Relaxed structures: ScNbO4

In ScNbO4, one Nb atom in 4 was replaced by Zr or Ta. All runs used one cell of 24 atoms, in which the atoms and the lattice relaxed.

Zr substituting for Nb in ScNbO4 (Pmc21), 1 in 4, spin-polarized, relaxed in PBE (VASP):
24
Lattice="3.3845 5.427 0.0028 3.3845 -5.427 -0.0028 -3.3845 -0.0041 -7.5203" pbc="T T T"
O 0.017 -0.774 -6.696
O -0.017 4.653 -6.694
O -0.017 -3.216 -6.454
O 0.017 2.211 -6.451
Nb 1.692 -2.111 -6.193
Nb 1.692 3.358 -6.219
Sc 0.014 0.576 -5.054
Sc 3.37 0.576 -5.054
O -1.692 -0.747 -4.871
O 1.692 -0.788 -4.838
O 1.692 -3.481 -4.679
O 1.692 1.994 -4.647
O 0.078 0.767 -2.972
O 3.306 0.767 -2.972
O 3.488 -2.159 -2.663
O 3.281 3.268 -2.66
Zr 1.692 -3.332 -2.472
Nb 1.692 2.082 -2.417
Sc -0.008 -0.554 -1.277
Sc 3.392 -0.554 -1.277
O 5.077 0.648 -1.087
O 1.692 0.768 -1.04
O 1.692 -1.952 -0.797
O 5.077 -2.048 -0.759

Ta substituting for Nb in ScNbO4 (Pmc21), 1 in 4, relaxed in PBE (VASP):
24
Lattice="3.3489 5.3799 -0.011 3.3489 -5.3799 0.011 -3.3489 0.0154 -7.5106" pbc="T T T"
O -0.009 -0.726 -6.694
O 0.009 4.654 -6.705
O -0.004 2.215 -6.456
O 0.004 -3.165 -6.445
Nb 1.674 -2.057 -6.182
Nb 1.674 3.322 -6.194
Sc -0.001 0.608 -5.039
Sc 3.35 0.608 -5.039
O 1.674 -0.764 -4.823
O 1.674 4.607 -4.831
O 1.674 -3.425 -4.593
O 1.674 1.944 -4.606
O -0.027 0.752 -2.943
O 3.376 0.752 -2.943
O 3.356 -2.189 -2.697
O 3.342 3.191 -2.708
Ta 1.674 -3.318 -2.426
Nb 1.674 2.089 -2.438
Sc -0.008 -0.587 -1.275
Sc 3.357 -0.587 -1.275
O 1.674 0.777 -1.095
O 5.023 0.762 -1.046
O 1.674 -1.953 -0.851
O 5.023 -1.945 -0.834
